Relaxed structures: GeSi4

In GeSi4, every Ge atom was replaced by C or Sn. Each began in the structure of GeSi4, and the atoms and the lattice relaxed within its symmetry.

GeSi4 (C2/m), relaxed in PBEsol:
{"group": "C2/m", "cell": {"a": 12.837, "b": 3.874, "c": 9.483, "beta": 119.49}, "sites": [["Ge", "4i", 0.1032, 0, 0.5258], ["Si", "4i", 0.0011, 0.5, 0.8764], ["Si", "4i", 0.0985, 0, 0.2699], ["Si", "4i", 0.2002, 0.5, 0.9264], ["Si", "4i", 0.2035, 0.5, 0.6807]]}

GeSi4 (C2/m), relaxed in r2SCAN+SOC:
{"group": "C2/m", "cell": {"a": 12.857, "b": 3.879, "c": 9.499, "beta": 119.49}, "sites": [["Ge", "4i", 0.1031, 0, 0.5258], ["Si", "4i", 0.001, 0.5, 0.8763], ["Si", "4i", 0.0987, 0, 0.2702], ["Si", "4i", 0.2002, 0.5, 0.9262], ["Si", "4i", 0.2033, 0.5, 0.6803]]}

CSi4 (C2/m), relaxed in PBEsol:
{"group": "C2/m", "cell": {"a": 11.561, "b": 3.495, "c": 8.805, "beta": 118.46}, "sites": [["C", "4i", 0.0738, 0, 0.5191], ["Si", "4i", 0.0122, 0.5, 0.1392], ["Si", "4i", 0.113, 0, 0.327], ["Si", "4i", 0.1677, 0.5, 0.6251], ["Si", "4i", 0.2003, 0.5, 0.9085]]}

SnSi4 (C2/m), relaxed in PBEsol:
{"group": "C2/m", "cell": {"a": 13.163, "b": 3.991, "c": 9.797, "beta": 119.18}, "sites": [["Si", "4i", 0.0055, 0.5, 0.8827], ["Si", "4i", 0.0918, 0, 0.2505], ["Si", "4i", 0.2015, 0.5, 0.9317], ["Si", "4i", 0.2162, 0.5, 0.702], ["Sn", "4i", 0.1137, 0, 0.5272]]}

SnSi4 (C2/m), relaxed in r2SCAN+SOC:
{"group": "C2/m", "cell": {"a": 13.202, "b": 4.0, "c": 9.826, "beta": 119.16}, "sites": [["Si", "4i", 0.0053, 0.5, 0.8825], ["Si", "4i", 0.0922, 0, 0.2512], ["Si", "4i", 0.2015, 0.5, 0.9313], ["Si", "4i", 0.2162, 0.5, 0.7017], ["Sn", "4i", 0.1135, 0, 0.5276]]}

SnSi4 (C2/m), held on the lattice of GeSi4, relaxed in PBEsol:
{"group": "C2/m", "cell": {"a": 12.835, "b": 3.875, "c": 9.482, "beta": 119.51}, "sites": [["Si", "4i", 0.0061, 0.5, 0.8828], ["Si", "4i", 0.0914, 0, 0.2488], ["Si", "4i", 0.2011, 0.5, 0.9326], ["Si", "4i", 0.2163, 0.5, 0.7028], ["Sn", "4i", 0.1133, 0, 0.5257]]}
